Magnetic moments of AgFeAlF6 (P42nm)

The starting structure is that of LiMnVF6 (P42nm), with V replaced by Fe, Li replaced by Ag, and Mn replaced by Al.

VASP relaxed the atoms and the lattice in PBE+U, with PBE PAW potentials (F, Al, Fe_pv, Ag), a 520 eV cutoff, Gaussian smearing of 0.05 eV, U = 5.3 eV on Fe d and 5×5×3 k-points along the computed cell's own vectors. r2SCAN was run once at that geometry, with no U, from the same starting spins. The spins are collinear and spin–orbit coupling is left out, so no moment has an orbital part. An atom's moment is the part within a sphere round it, so the atoms' moments needn't add up to the cell's. In a test, such moments on V to Ni lay typically 0.2 to 0.4 μB from measured ordered moments. In a test, a search of spin orders like the one below ended with antiparallel spins for three in four known antiferromagnets, and with parallel ones for seven in eight ferromagnets.

Computing times, on virtual CPUs of a shared server
Method | k-points | Work | Runs | Total CPU time
PBE+U (VASP) | 5×5×3 | 1 cell of 18 atoms, relaxed | 4 | 44 min
r2SCAN (VASP) | 5×5×3 | 1 cell of 18 atoms, fixed geometry | 1 | 34 min
A total includes any relaxation, mostly from another method's geometry, and further runs for band edges, spin states, other properties or references, whose cells and meshes can differ.

The PBE+U formation energy is against the pure elements, each relaxed by the same method but with no U on Fe. It includes the fitted corrections of Wang et al. (2021) that the Materials Project uses: −0.462 eV for each F and −2.256 eV for each Fe. In a test on known compounds, such values lay typically 0.05 eV per atom from measured enthalpies, and over 0.18 in one case of ten. It doesn't show whether the crystal is stable against other compounds.

The crystal is tetragonal, P42nm (No. 102), with a = 4.966 Å, c = 9.609 Å. These and the sites are of the conventional cell, and the computed one has 18 atoms.

Element | Site | Position | Spin moment in PBE+U (μB) | Spin moment in r2SCAN (μB)
F | 4c | 0.2612, 0.2612, 0.0207 | 0.02 | 0.03
F | 4c | 0.3347, 0.3347, 0.3506 | 0.02 | 0.03
F | 4c | 0.2002, 0.7998, 0.1260 | 0.01 | 0.02
Al | 2a | 0, 0, 0.0023 | 0.00 | 0.00
Fe | 2a | 0, 0, 0.6631 | 3.80 | 3.72
Ag | 2a | 0, 0, 0.3362 | 0.00 | 0.01

Property | Method and value
Net spin moment of the 18-atom cell | PBE+U gives 8.00 μB, r2SCAN gives 8.00 μB
Formation energy | PBE+U gives −2.813 eV/atom
Volume | PBE+U gives 13.17 Å³ per atom

In PBE+U the state given has parallel spins, and a gap at the computed k-points. Its spins started with sizes of 5 μB on Fe. The crystal was first relaxed from a start with parallel spins, and one other pattern of signs was then tried at that geometry. The first state is the one given. The other had antiparallel spins that cancel, and lay within 1 meV per atom of Fe of it, above or below. So small a difference leaves the true order open. The relaxation kept the symmetry of the atoms and their starting spins. Any distortions of under 0.02 Å were then averaged out.